Relaxed structures: ZrCuSiAs

One point defect at a time was put into ZrCuSiAs: Cu-on-Si antisite; Cu vacancy. The perfect cell has 32 atoms. Its lattice was held, and the atoms relaxed.

A neutral Cu-on-Si antisite in ZrCuSiAs (P4/nmm), 32-atom cell, relaxed in PBEsol (VASP):
{"group": "I-4m2", "cell": {"a": 7.279, "c": 19.028}, "sites": [["As", "8i", 0, 0.2481, 0.842], ["As", "8i", 0, 0.2485, 0.3386], ["Cu", "2a", 0, 0, 0], ["Cu", "2c", 0, 0.5, 0.25], ["Cu", "2d", 0, 0.5, 0.75], ["Cu", "4e", 0, 0, 0.2489], ["Cu", "8h", 0.2478, 0.2522, 0.75], ["Si", "2b", 0, 0, 0.5], ["Si", "4f", 0, 0.5, 0.0003], ["Si", "8g", 0.2443, 0.2443, 0], ["Zr", "8i", 0, 0.25, 0.6123], ["Zr", "8i", 0, 0.2561, 0.1139]]}

A neutral Cu vacancy in ZrCuSiAs (P4/nmm), 32-atom cell, relaxed in PBEsol (VASP):
{"group": "I-4m2", "cell": {"a": 7.279, "c": 19.028}, "sites": [["As", "8i", 0, 0.246, 0.9145], ["As", "8i", 0, 0.248, 0.4102], ["Cu", "2b", 0, 0, 0.5], ["Cu", "4f", 0, 0.5, 0.0013], ["Cu", "8g", 0.2477, 0.2477, 0], ["Si", "2c", 0, 0.5, 0.25], ["Si", "2d", 0, 0.5, 0.75], ["Si", "4e", 0, 0, 0.25], ["Si", "8h", 0.2493, 0.2507, 0.75], ["Zr", "8i", 0, 0.2499, 0.1367], ["Zr", "8i", 0, 0.2544, 0.6374]]}
